Relaxed structures: VWC2

Shear strain was applied to VWC2 between [1-100] and [0001]. The strain is the decrease of the right angle between them, in hundredths of a radian. Only the atoms relaxed in the strained cells.

VWC2 (P-6m2), +2.25% shear strain between [1-100] and [0001], relaxed in PBEsol (VASP):
{"group": "Cm", "cell": {"a": 6.11, "b": 3.528, "c": 4.161, "beta": 91.29}, "sites": [["C", "2a", 0.1666, 0.5, 0.9375], ["C", "2a", 0.3334, 0, 0.4375], ["V", "2a", 0.1668, 0.5, 0.4375], ["W", "2a", 0.3333, 0, 0.9375]]}

VWC2 (P-6m2), +4.5% shear strain between [1-100] and [0001], relaxed in PBEsol (VASP):
{"group": "Cm", "cell": {"a": 6.112, "b": 3.528, "c": 4.161, "beta": 92.58}, "sites": [["C", "2a", 0.1665, 0.5, 0.9375], ["C", "2a", 0.3334, 0, 0.4375], ["V", "2a", 0.167, 0.5, 0.4374], ["W", "2a", 0.3331, 0, 0.9376]]}

VWC2 (P-6m2), +6.75% shear strain between [1-100] and [0001], relaxed in PBEsol (VASP):
{"group": "Cm", "cell": {"a": 6.113, "b": 3.528, "c": 4.163, "beta": 93.87}, "sites": [["C", "2a", 0.1663, 0.5, 0.9373], ["C", "2a", 0.3335, 0, 0.4377], ["V", "2a", 0.1675, 0.5, 0.4372], ["W", "2a", 0.3327, 0, 0.9377]]}
